Computed properties of PbPtS3Se (C2/m)

PbPtS3Se was derived from SnPtS3Se (C2/m; itself made from SnS2 by substitution) by replacing Sn by Pb.

We optimised the atoms and lattice with plane-wave r2SCAN in our DFT code, keeping the symmetry. We then ran the hybrid HSE06 (VASP) on the result.

Computing times, on virtual CPUs of a shared AMD EPYC server
Method | k-points | One run
r2SCAN (our DFT code) | 4×4×4 | 61 s on 1 CPU
r2SCAN+SOC (our DFT code) | 4×4×4 | 99 s on 2 CPUs
TASK (VASP) | 4×4×4 | not given
revM11 (VASP) | 3×3×3 | not given
HSE06 (VASP) | 3×3×3 | not given
One run is the wall time to compute the 12-atom cell from scratch, at fixed geometry with those k-points, plus any analysis of its bands, orbitals and charges, which differs between methods. Semilocal runs correct the energies, forces and stresses of HSE06 (VASP) for a coarse k-mesh, and a single run's time leaves them out.

Spin-orbit coupling is left out of the properties listed below, though the crystal holds Pb and Pt. The formation energy's elemental references include the S8 molecule. For the thermal conductivity, force constants were fitted to randomly displaced supercells, with k-meshes of their own, for the phonons' Boltzmann equation with three-phonon, four-phonon and isotope scattering. The crystal is perfect, ordered and at its 0 K volume, and conduction and scattering by electrons are left out. With r2SCAN or PBEsol, half of about 90 measured crystals came within a fifth and nine in ten within a factor of 2, not counting the softest and most anharmonic, for which no value is given. A random alloy can conduct several times less than an ordered one, and tens of times less if its masses differ widely. A learned potential lacks long-range dipole forces, and is typically 10 to 25% from DFT. The HSE06 k-mesh is coarse, which can put its gap about 0.05 eV off.

Monoclinic, C2/m (No. 12), with a = 12.910 Å, b = 7.285 Å, c = 7.699 Å, β = 125.1°
S 4i (0.2511, 0, 0.703), 8j (0.0233, 0.257, 0.273)
Se 4i (0.2623, 0, 0.285)
Pb 2a (0, 0, 0), 2c (0, 0, 1/2)
Pt 4f (1/4, 1/4, 1/2)

Method | Band gap (eV) | Formation energy (eV/atom) | Volume per atom (Å³) | Mean lattice thermal conductivity at 300 K (W/(m K))
r2SCAN | 0.18 | −0.312 | 24.69 | 7.7
HSE06 | 0.62 | n/a | n/a | n/a

The r2SCAN gap is so narrow that the bands may be crossed or inverted. revM11 typically makes a semiconductor's gap 4.3 eV too wide. The hybrid revM11 in the program VASP disagrees on the band gap, giving 4.60 eV. The machine-learned potential PET-OMAD-S disagrees on the mean lattice thermal conductivity at 300 K, giving 4.9 W/(m K).

At 0 K, r2SCAN finds no imaginary vibration at the zone centre.